Relaxed structures: Ca2MgO3

In Ca2MgO3, every Ca atom was replaced by Zn or Ba. Each began in the structure of Ca2MgO3, and the atoms and the lattice relaxed within its symmetry.

Ca2MgO3 (P-3m1), relaxed in SG4 (VASP):
{"group": "P-3m1", "cell": {"a": 3.253, "c": 7.975}, "sites": [["Ca", "2d", "1/3", "2/3", 0.3231], ["Mg", "1a", 0, 0, 0], ["O", "1b", 0, 0, 0.5], ["O", "2d", "1/3", "2/3", 0.8533]]}

Ca2MgO3 (P-3m1), relaxed in WC (ABINIT):
{"group": "P-3m1", "cell": {"a": 3.248, "c": 7.96}, "sites": [["Ca", "2d", "1/3", "2/3", 0.3236], ["Mg", "1a", 0, 0, 0], ["O", "1b", 0, 0, 0.5], ["O", "2d", "1/3", "2/3", 0.8523]]}

Zn2MgO3 (P-3m1), relaxed in SG4 (VASP):
{"group": "P-3m1", "cell": {"a": 3.011, "c": 7.347}, "sites": [["Mg", "1a", 0, 0, 0], ["O", "1b", 0, 0, 0.5], ["O", "2d", "1/3", "2/3", 0.8394], ["Zn", "2d", "1/3", "2/3", 0.3314]]}

Zn2MgO3 (P-3m1), relaxed in WC (ABINIT):
{"group": "P-3m1", "cell": {"a": 3.009, "c": 7.333}, "sites": [["Mg", "1a", 0, 0, 0], ["O", "1b", 0, 0, 0.5], ["O", "2d", "1/3", "2/3", 0.8379], ["Zn", "2d", "1/3", "2/3", 0.3319]]}

Zn2MgO3 (P-3m1), relaxed in PBEsol+D3(BJ) (SIESTA):
{"group": "P-3m1", "cell": {"a": 2.988, "c": 7.282}, "sites": [["Mg", "1a", 0, 0, 0], ["O", "1b", 0, 0, 0.5], ["O", "2d", "1/3", "2/3", 0.8376], ["Zn", "2d", "1/3", "2/3", 0.3323]]}

Ba2MgO3 (P-3m1), unstable to distortion according to a learned potential, relaxed in PBEsol (Quantum ESPRESSO):
{"group": "P-3m1", "cell": {"a": 3.597, "c": 8.988}, "sites": [["Ba", "2d", "1/3", "2/3", 0.3113], ["Mg", "1a", 0, 0, 0], ["O", "1b", 0, 0, 0.5], ["O", "2d", "1/3", "2/3", 0.8749]]}

Ba2MgO3 (P-3m1), unstable to distortion according to a learned potential, relaxed in r2SCAN (VASP):
{"group": "P-3m1", "cell": {"a": 3.592, "c": 9.057}, "sites": [["Ba", "2d", "1/3", "2/3", 0.3112], ["Mg", "1a", 0, 0, 0], ["O", "1b", 0, 0, 0.5], ["O", "2d", "1/3", "2/3", 0.8756]]}

Ba2MgO3 (P-3m1), unstable to distortion according to a learned potential, relaxed in SG4 (VASP):
{"group": "P-3m1", "cell": {"a": 3.575, "c": 8.963}, "sites": [["Ba", "2d", "1/3", "2/3", 0.3113], ["Mg", "1a", 0, 0, 0], ["O", "1b", 0, 0, 0.5], ["O", "2d", "1/3", "2/3", 0.8746]]}

Ba2MgO3 (P-3m1), unstable to distortion according to a learned potential, relaxed in WC (ABINIT):
{"group": "P-3m1", "cell": {"a": 3.6, "c": 8.974}, "sites": [["Ba", "2d", "1/3", "2/3", 0.3116], ["Mg", "1a", 0, 0, 0], ["O", "1b", 0, 0, 0.5], ["O", "2d", "1/3", "2/3", 0.8742]]}

Ba2MgO3 (P-3m1), unstable to distortion according to a learned potential, relaxed in PBEsol+D3(BJ) (SIESTA):
{"group": "P-3m1", "cell": {"a": 3.574, "c": 8.905}, "sites": [["Ba", "2d", "1/3", "2/3", 0.3114], ["Mg", "1a", 0, 0, 0], ["O", "1b", 0, 0, 0.5], ["O", "2d", "1/3", "2/3", 0.8748]]}
